Relaxed structures: CoNiGeSi

The amount of Cu in CoNiGeSi was varied, by putting it in place of one Ni atom in cells of 32 and 16 atoms. In each cell the atoms and the lattice relaxed.

CoNiGeSi (Pmm2), relaxed in LAK (VASP):
{"group": "Pmm2", "cell": {"a": 2.962, "b": 3.434, "c": 4.812}, "sites": [["Co", "1a", 0, 0, 0.3421], ["Ge", "1d", 0.5, 0.5, 0.1603], ["Ni", "1d", 0.5, 0.5, 0.6638], ["Si", "1a", 0, 0, 0.8338]]}

Cu substituting for Ni in CoNiGeSi (Pmm2), 12.5% Cu, relaxed in PBEsol (VASP):
{"group": "Fmm2", "cell": {"a": 12.651, "b": 12.685, "c": 9.505}, "sites": [["Co", "16e", 0.1233, 0.1233, 0.4224], ["Co", "16e", 0.1245, 0.1245, 0.9202], ["Cu", "4a", 0, 0, 0.5753], ["Ge", "4a", 0, 0, 0.3248], ["Ge", "4a", 0, 0, 0.8306], ["Ge", "8b", 0.25, 0.25, 0.3329], ["Ge", "8c", 0, 0.2497, 0.3316], ["Ge", "8d", 0.2497, 0, 0.3315], ["Ni", "4a", 0, 0, 0.0791], ["Ni", "8b", 0.25, 0.25, 0.0809], ["Ni", "8c", 0, 0.2498, 0.5819], ["Ni", "8d", 0.2498, 0, 0.5819], ["Si", "16e", 0.1248, 0.1249, 0.1662], ["Si", "16e", 0.1285, 0.1285, 0.6685]]}

Cu substituting for Ni in CoNiGeSi (Pmm2), 12.5% Cu, relaxed in LAK (VASP):
{"group": "Fmm2", "cell": {"a": 12.861, "b": 12.869, "c": 9.576}, "sites": [["Co", "16e", 0.1233, 0.1233, 0.0779], ["Co", "16e", 0.1242, 0.1242, 0.5801], ["Cu", "4a", 0, 0, 0.9253], ["Ge", "4a", 0, 0, 0.1766], ["Ge", "4a", 0, 0, 0.6713], ["Ge", "8b", 0.25, 0.25, 0.1683], ["Ge", "8c", 0, 0.2498, 0.1697], ["Ge", "8d", 0.2498, 0, 0.1697], ["Ni", "4a", 0, 0, 0.4213], ["Ni", "8b", 0.25, 0.25, 0.4188], ["Ni", "8c", 0, 0.2498, 0.9178], ["Ni", "8d", 0.2498, 0, 0.9179], ["Si", "16e", 0.1248, 0.1248, 0.3322], ["Si", "16e", 0.1289, 0.1289, 0.8301]]}

Cu substituting for Ni in CoNiGeSi (Pmm2), 25% Cu, relaxed in PBEsol (VASP):
16
Lattice="-6.3527 0 0 -3.1764 -4.748 -3.1751 3.1764 -4.748 3.1751" pbc="T T T"
Ge -4.765 -5.529 -1.588
Ge -1.588 -5.536 -1.588
Ni -4.765 -3.158 -1.588
Cu -1.588 -3.103 -1.588
Si -3.144 -8.715 -0.033
Si -0.032 -8.715 -0.033
Co -3.215 -6.379 0.038
Co 0.039 -6.379 0.038
Si -3.209 -3.967 0.033
Si 0.032 -3.967 0.033
Co -3.137 -1.631 -0.038
Co -0.039 -1.631 -0.038
Ge -1.588 -5.53 1.588
Ge 1.588 -5.466 1.588
Ni -1.588 -3.158 1.588
Ni 1.588 -3.107 1.588

Cu substituting for Ni in CoNiGeSi (Pmm2), 25% Cu, relaxed in LAK (VASP):
16
Lattice="-6.4604 0 0 -3.2302 -4.7782 -3.2248 3.2302 -4.7782 3.2248" pbc="T T T"
Ge -1.615 -5.554 -1.612
Ge -4.845 -5.547 -1.612
Ni -4.845 -3.172 -1.612
Cu -1.615 -3.124 -1.612
Si -3.19 -8.785 -0.04
Si -0.04 -8.785 -0.04
Co -3.257 -6.419 0.027
Co 0.027 -6.419 0.027
Si -3.27 -4.007 0.04
Si 0.04 -4.007 0.04
Co -3.203 -1.64 -0.027
Co -0.027 -1.64 -0.027
Ge -1.615 -5.547 1.612
Ge 1.615 -5.501 1.612
Ni -1.615 -3.172 1.612
Ni 1.615 -3.131 1.612
